Computed properties of CsHF2 (R-3m)

The starting structure is a calculated one from the Open Quantum Materials Database.

Method
The geometry is from r2SCAN (our DFT code, 500 eV cutoff) under symmetry constraints. Single-point runs followed with the hybrid HSE06 (VASP). Values from PBEsol (our DFT code) and r2SCAN+rVV10+SOC (our DFT code) follow a separate relaxation.

Computing times, on virtual CPUs of a shared AMD EPYC server
Method | k-points | One run
r2SCAN (our DFT code) | 8×8×8 | 26 s on 1 CPU
PBEsol (our DFT code) | 8×8×8 | 18 s on 1 CPU
SCAN+rVV10 (VASP) | 8×8×8 | not given
r2SCAN+rVV10+SOC (our DFT code) | 8×8×8 | 72 s on 2 CPUs
DD-RSH-CAM (VASP) | 4×4×4 | not given
HSE06 (VASP) | 4×4×4 | not given
RPA@r2SCAN (VASP) | n/a | not given
HSE06+BSE (VASP) | 6×6×6 | not given
One run is the wall time to compute the 4-atom cell from scratch, at fixed geometry with those k-points, plus any analysis of its bands, orbitals and charges, which differs between methods. One run of DD-RSH-CAM (VASP) leaves out the run for its permittivity. Semilocal runs correct the energies, forces and stresses of HSE06 (VASP) for a coarse k-mesh, and a single run's time leaves them out. The time of a method with +BSE in its name includes its semilocal bands and screening, but not the run whose gap it borrows. The RPA's time for a cell covers about twenty starts of its program, on the primitive cell and several k-meshes, which count as one run.

The HSE06 k-mesh is coarse, which can put its gap about 0.05 eV off.

Structure
The crystal is trigonal (R-3m). Its primitive cell in fractional coordinates:
a, b, c = 4.65, 4.65, 5.673 Å; α, β, γ = 114.19°, 114.19°, 60°
H 0.5 0.5 0.5
F 0.4242 0.4242 0.2726
F 0.5758 0.5758 0.7274
Cs 0 0 0

Cs has 6 F at 3.01 Å.

Properties
Property | r2SCAN | HSE06 | PBEsol | r2SCAN+rVV10+SOC
Band gap (eV) | 6.85 | 8.08 | 6.25 | 6.68
Formation energy (eV/atom) | −2.393 | n/a | −2.319 | −2.417
Volume per atom (Å³) | 23.39 | n/a | 22.94 | 22.80
Mean static permittivity | 5.9 | n/a | 5.7 | n/a
Bulk modulus (GPa) | n/a | n/a | 17 | n/a
Harmonic-mean electron mass (m_e) | 0.580 | 0.574 | 0.562 | 0.577
Harmonic-mean hole mass (m_e) | n/a | n/a | n/a | 3.49
Mean electronic permittivity | 1.79 | n/a | 1.86 | n/a
Shear modulus (GPa) | n/a | n/a | 3 | n/a

In r2SCAN the gap is indirect; the valence edge is mainly F p; the conduction edge is mainly Cs s. The hybrid DD-RSH-CAM in the program VASP disagrees on the band gap, giving 12.70 eV. Excitons were added by the Bethe-Salpeter equation (HSE06+BSE, in VASP), on PBEsol bands moved rigidly to the gap of HSE06. In tests, such excitons' binding energies lay up to 35% above those of published calculations. The ions are held still. In a polar crystal their screening weakens the real binding, at times severalfold if it is well under 1 eV. The equation's k-mesh and limited bands can put its refractive index 5% off, or 10% near the absorption edge. HSE06's gap is often 1 to 3 eV too narrow in a wide-gap crystal, and about 1 eV in a thin film, which puts the excitons too low by as much, and an index up to 15% too high. In HSE06+BSE, the lowest direct exciton's binding energy is 2.24 eV, the lowest bright exciton's energy is 6.46 eV and the mean refractive index at 589 nm is 1.45. The binding energy counts from the smallest direct gap, and that exciton is dark or weak. The cohesive energies that follow leave out zero-point motion and spin-orbit coupling. Auxiliary-field quantum Monte Carlo (AFQMC, in our DFT code with VASP) gives a cohesive energy of 3.61 ± 0.05 eV/atom at the r2SCAN geometry, while PBEsol gives 3.77, r2SCAN gives 3.57, Hartree-Fock gives 2.49 and the RPA on Hartree-Fock's orbitals gives 3.39.

Stability
At 0 K, r2SCAN finds no imaginary vibration at the zone centre, though local-orbital vdW-DF in the program SIESTA finds almost no stiffness against one strain. The RPA's numerical error is about 5 meV per atom in a crystal with a clear gap and 15 in one without, or at times three times that, so it doesn't resolve smaller differences. In RPA@r2SCAN (VASP), at the r2SCAN geometry, this crystal's formation energy from the elements is −2.332 eV/atom.